Crystal record: AuAg7InPb (Pm)

This crystal was derived from AuAg7InSn (Pm; itself made from Ag4In by substitution) by replacing Sn by Pb.

Structure relaxed by PBEsol in the program VASP. Relaxed separately: the machine-learned potential MACE-MPA-0.

Computing times, on virtual CPUs of a shared Intel Xeon server
Method | k-points | One run
PBEsol (VASP) | 7×11×3 | 3.3 min on 2 CPUs
MACE-MPA-0 | n/a | under 1 s on 1 CPU
One run is the wall time to compute the 10-atom cell from scratch, at fixed geometry with those k-points, plus any analysis of its bands, orbitals and charges, which differs between methods.

The density of states is a broadened average over interpolated bands, and can be 20% or more from the value at the Fermi level itself.

data_AuAg7InPb
_symmetry_space_group_name_H-M 'Pm'
_symmetry_Int_Tables_number 6
_cell_length_a 5.104
_cell_length_b 3.116
_cell_length_c 11.784
_cell_angle_alpha 90
_cell_angle_beta 96.67
_cell_angle_gamma 90
loop_
_atom_site_label
_atom_site_fract_x
_atom_site_fract_y
_atom_site_fract_z
Ag1 0.5967 0 0.7867
Ag2 0.2036 0 0.5937
Ag3 0.8006 0 0.4065
Ag4 0.4052 0 0.2127
Ag5 0.7015 0.5 0.596
Ag6 0.304 0.5 0.404
Ag7 0.8982 0.5 0.2178
In1 0.4921 0.5 0.0001
Pb1 0.9918 0 0.9986
Au1 0.1063 0.5 0.7838

Method | Formation energy (eV/atom) | Volume per atom (Å³) | Bulk modulus (GPa) | Density of states at E_F (states/eV per atom)
PBEsol | 0.082 | 18.62 | n/a | 0.30
MACE-MPA-0 | 0.063 | 20.11 | 62 | n/a

It has no band gap in PBEsol.

At 0 K, MACE-MPA-0 finds no imaginary vibration in a supercell of 80 atoms. In PBEsol it is unstable against its elements.